Relaxed structures: LiS8

Hydrostatic pressure was applied to LiS8. The atoms and the lattice relaxed at each pressure.

LiS8 (Cm), at 1.5 GPa, relaxed in r2SCAN (VASP):
{"group": "Cm", "cell": {"a": 10.118, "b": 7.562, "c": 6.126, "beta": 127.18}, "sites": [["Li", "2a", 0.0016, 0, 0.9929], ["S", "2a", 0.0637, 0, 0.6575], ["S", "2a", 0.3502, 0, 0.2924], ["S", "2a", 0.3985, 0.5, 0.2713], ["S", "2a", 0.4697, 0, 0.6743], ["S", "4b", 0.149, 0.2764, 0.2795], ["S", "4b", 0.2821, 0.2528, 0.6656]]}

LiS8 (Cm), at 1.5 GPa, relaxed in PBEsol (VASP):
{"group": "Cm", "cell": {"a": 9.91, "b": 7.381, "c": 6.071, "beta": 127.73}, "sites": [["Li", "2a", 0.0074, 0, 0.9949], ["S", "2a", 0.0711, 0, 0.6606], ["S", "2a", 0.3472, 0, 0.287], ["S", "2a", 0.3992, 0.5, 0.267], ["S", "2a", 0.4743, 0, 0.6781], ["S", "4b", 0.1423, 0.283, 0.276], ["S", "4b", 0.2811, 0.2568, 0.6695]]}

LiS8 (Cm), at 3 GPa, relaxed in r2SCAN (VASP):
{"group": "Cm", "cell": {"a": 9.994, "b": 7.38, "c": 6.054, "beta": 127.07}, "sites": [["Li", "2a", 0.4977, 0.5, 0.9875], ["S", "2a", 0.0254, 0.5, 0.7273], ["S", "2a", 0.101, 0, 0.4706], ["S", "2a", 0.1492, 0.5, 0.5873], ["S", "2a", 0.4349, 0.5, 0.5292], ["S", "4b", 0.2189, 0.245, 0.1065], ["S", "4b", 0.354, 0.2213, 0.9859]]}

LiS8 (Cm), at 3 GPa, relaxed in PBEsol (VASP):
{"group": "Cm", "cell": {"a": 9.787, "b": 7.22, "c": 5.993, "beta": 127.5}, "sites": [["Li", "2a", 0.4909, 0.5, 0.9776], ["S", "2a", 0.0207, 0.5, 0.7228], ["S", "2a", 0.1018, 0, 0.4666], ["S", "2a", 0.1513, 0.5, 0.5869], ["S", "2a", 0.429, 0.5, 0.5197], ["S", "4b", 0.2201, 0.2408, 0.1125], ["S", "4b", 0.3601, 0.2148, 0.9941]]}

LiS8 (Cm), at 4.5 GPa, relaxed in r2SCAN (VASP):
{"group": "Cm", "cell": {"a": 9.879, "b": 7.231, "c": 6.007, "beta": 126.94}, "sites": [["Li", "2a", 0.4925, 0.5, 0.9771], ["S", "2a", 0.0219, 0.5, 0.7229], ["S", "2a", 0.0995, 0, 0.4638], ["S", "2a", 0.1495, 0.5, 0.5859], ["S", "2a", 0.4326, 0.5, 0.5247], ["S", "4b", 0.2209, 0.2424, 0.1132], ["S", "4b", 0.3581, 0.2183, 0.9931]]}

LiS8 (Cm), at 4.5 GPa, relaxed in PBEsol (VASP):
{"group": "Cm", "cell": {"a": 9.682, "b": 7.094, "c": 5.929, "beta": 127.21}, "sites": [["Li", "2a", 0.4897, 0.5, 0.9756], ["S", "2a", 0.0167, 0.5, 0.7169], ["S", "2a", 0.1025, 0, 0.465], ["S", "2a", 0.1504, 0.5, 0.5822], ["S", "2a", 0.4291, 0.5, 0.521], ["S", "4b", 0.2208, 0.2396, 0.1166], ["S", "4b", 0.3621, 0.2134, 0.9964]]}
